PtGaAgZn (P4mm)

This crystal was derived from PtAuAgZn (P4mm) by replacing Au by Ga.

Method
We optimised the atoms and lattice with plane-wave r2SCAN in our DFT code, keeping the symmetry. For comparison we relaxed it with the hybrid HSE06 (our DFT code).

Computing times, on virtual CPUs of a shared AMD EPYC server
Method | k-points | One run
r2SCAN (our DFT code) | 12×12×5 | 48 s on 1 CPU
rSCAN (GPAW) | 12×12×5 | not given
HSE06 (our DFT code) | 10×10×4 | 54 s on 2 CPUs
HSE03+SOC (our DFT code) | 10×10×4 | 1.9 min on 8 CPUs
One run is the wall time to compute the 4-atom cell from scratch, at fixed geometry with those k-points, plus any analysis of its bands, orbitals and charges, which differs between methods.

A machine-learned potential finds that this structure, once disturbed, distorts and gains at least 7 meV per atom. The plasma energy is the unscreened one, from the bands' slopes on the Fermi surface, which was sampled on a fine grid of its own, and not on the k-mesh. It is not the plasmon's energy, which is shifted by transitions between bands. Among metals that have been measured, Drude fits to optical data mostly come within 10% of such values for simple and noble metals. They are up to about 40% lower for transition metals and their compounds, and lower still for strongly correlated ones. The mean over directions is a root mean square. Spin-orbit coupling can matter with Pt: in tests on metals with 5d elements, it lowered the plasma energy by 5% typically and 17% at most. The product ρλ of resistivity and mean free path follows from the Fermi surface alone, which was sampled on a fine grid of its own, and not on the k-mesh. It assumes one mean free path λ for all electrons, and gives neither ρ nor λ by itself. The smaller it is, the less resistivity a thin film's or wire's surfaces add. As a guide to real films it is rough: among metals that have been measured, fits to resistivity against thickness match it for some, and are larger for most, at times tenfold. The mean over directions is a harmonic one. Spin-orbit coupling can matter with Pt: in tests on W and Pt, it raised ρλ by 10 to 25%. HSE06 tends to make a metal's bands too wide and its moments too large, so a GGA is often nearer to measurement.

Structure
The crystal is tetragonal (P4mm). Its primitive cell in JSON:
{"lattice_angstrom": [[2.8685, 0.0, 0.0], [0.0, 2.8685, 0.0], [0.0, 0.0, 7.7113]], "species": ["Zn", "Ag", "Pt", "Ga"], "fractional": [[0.5, 0.5, 0.792], [0.5, 0.5, 0.2698], [0.0, 0.0, 0.0031], [0.0, 0.0, 0.5335]]}

Stability
At 0 K, PBEsol in our DFT code finds almost no stiffness against one strain.

Properties
Method | Formation energy (eV/atom) | Volume per atom (Å³) | Drude plasma energy (mean over directions), in eV | Resistivity times mean free path, ρλ (mean over directions), in 10⁻¹⁶ Ω m²
r2SCAN | −0.142 | 15.86 | 8.09 | 8.7
HSE06 | −0.201 | 16.30 | n/a | n/a

It has no band gap in r2SCAN. It has none in HSE06 or HSE03+SOC either.